Relaxed structures: Ca2In3As3

A uniaxial stress strained Ca2In3As3 along [110]. Positive strain is tensile. Indices refer to the conventional cell of the ordered crystal (P4mm). The atoms and the rest of the lattice relaxed, so that the only stress is the imposed one.

Ca2In3As3 (P4mm), -1% uniaxial strain along [110], relaxed in PBEsol:
{"group": "Cmm2", "cell": {"a": 6.196, "b": 6.284, "c": 9.448}, "sites": [["As", "2b", 0, 0.5, 0.9599], ["As", "4c", 0.25, 0.25, 0.2682], ["Ca", "2a", 0, 0, 0.0493], ["Ca", "2a", 0, 0, 0.4844], ["In", "2b", 0, 0.5, 0.4716], ["In", "4c", 0.25, 0.25, 0.7492]]}

Ca2In3As3 (P4mm), -0.5% uniaxial strain along [110], relaxed in PBEsol:
{"group": "Cmm2", "cell": {"a": 6.227, "b": 6.271, "c": 9.438}, "sites": [["As", "2b", 0, 0.5, 0.9601], ["As", "4c", 0.25, 0.25, 0.2681], ["Ca", "2a", 0, 0, 0.0492], ["Ca", "2a", 0, 0, 0.4842], ["In", "2b", 0, 0.5, 0.4716], ["In", "4c", 0.25, 0.25, 0.7493]]}

Ca2In3As3 (P4mm), +0.5% uniaxial strain along [110], relaxed in PBEsol:
{"group": "Cmm2", "cell": {"a": 6.246, "b": 6.29, "c": 9.417}, "sites": [["As", "2b", 0, 0.5, 0.0395], ["As", "4c", 0.25, 0.25, 0.732], ["Ca", "2a", 0, 0, 0.5161], ["Ca", "2a", 0, 0, 0.9509], ["In", "2b", 0, 0.5, 0.5286], ["In", "4c", 0.25, 0.25, 0.2505]]}

Ca2In3As3 (P4mm), +1% uniaxial strain along [110], relaxed in PBEsol:
{"group": "Cmm2", "cell": {"a": 6.235, "b": 6.321, "c": 9.407}, "sites": [["As", "2b", 0, 0.5, 0.0393], ["As", "4c", 0.25, 0.25, 0.732], ["Ca", "2a", 0, 0, 0.5162], ["Ca", "2a", 0, 0, 0.9508], ["In", "2b", 0, 0.5, 0.529], ["In", "4c", 0.25, 0.25, 0.2503]]}

Ca2In3As3 (P4mm), +1% uniaxial strain along [110], other dimensions held, relaxed in PBEsol:
{"group": "Cmm2", "cell": {"a": 6.258, "b": 6.321, "c": 9.427}, "sites": [["As", "2b", 0, 0.5, 0.04], ["As", "4c", 0.25, 0.25, 0.7317], ["Ca", "2a", 0, 0, 0.5162], ["Ca", "2a", 0, 0, 0.9503], ["In", "2b", 0, 0.5, 0.5294], ["In", "4c", 0.25, 0.25, 0.2503]]}
